Relaxed structures: WSnO4

Films of WSnO4 with (100) faces were cut to different thicknesses. Each has the bulk's composition, and bare surfaces. Indices refer to the conventional cell of the ordered crystal (Cmmm). On the tetragonal axes of the simpler crystal in which Sn and W aren't told apart, (100) is of the type {110}. The in-plane lattice was held at the bulk's, and all atoms relaxed.

The (100) surface of WSnO4 (Cmmm), 3.4 Å film, relaxed in PBEsol (VASP):
6
Lattice="7.0168 0 0 0 3.012 0 0 0 15.9199" pbc="T T F"
O 0 0 6.633
W 3.508 0 7.96
Sn 0 1.506 7.96
O 2.307 1.506 7.96
O 4.71 1.506 7.96
O 0 0 9.287

The (100) surface of WSnO4 (Cmmm), 6.8 Å film, relaxed in PBEsol (VASP):
12
Lattice="7.0168 0 0 0 3.012 0 0 0 19.3214" pbc="T T F"
O 0 0 6.261
Sn 0 1.506 7.492
O 2.244 1.506 7.78
O 4.773 1.506 7.78
W 3.508 0 8.324
O 0 0 9.16
O 3.508 0 10.161
W 0 0 10.998
O 1.264 1.506 11.541
O 5.752 1.506 11.541
Sn 3.508 1.506 11.83
O 3.508 0 13.061

The (100) surface of WSnO4 (Cmmm), 10.2 Å film, relaxed in PBEsol (VASP):
18
Lattice="7.0168 0 0 0 3.012 0 0 0 22.7229" pbc="T T F"
O 0 0 6.508
O 2.219 1.506 7.366
O 4.798 1.506 7.366
Sn 0 1.506 7.729
W 3.508 0 7.76
O 0 0 9.378
O 3.508 0 9.512
W 0 0 11.361
O 1.325 1.506 11.361
Sn 3.508 1.506 11.361
O 5.692 1.506 11.361
O 3.508 0 13.211
O 0 0 13.345
W 3.508 0 14.963
Sn 0 1.506 14.994
O 2.219 1.506 15.357
O 4.798 1.506 15.357
O 0 0 16.215

The (100) surface of WSnO4 (Cmmm), 13.6 Å film, relaxed in PBEsol (VASP):
24
Lattice="7.0168 0 0 0 3.012 0 0 0 26.1244" pbc="T T F"
O 0 0 5.792
Sn 0 1.506 7.039
O 2.241 1.506 7.106
O 4.775 1.506 7.106
W 3.508 0 7.559
O 0 0 8.532
O 3.508 0 9.3
O 1.337 1.506 10.474
O 5.68 1.506 10.474
W 0 0 10.603
Sn 3.508 1.506 11.318
O 0 0 12.366
O 3.508 0 13.759
Sn 0 1.506 14.806
W 3.508 0 15.521
O 2.171 1.506 15.651
O 4.845 1.506 15.651
O 0 0 16.824
O 3.508 0 17.593
W 0 0 18.565
O 1.267 1.506 19.018
O 5.75 1.506 19.018
Sn 3.508 1.506 19.086
O 3.508 0 20.332
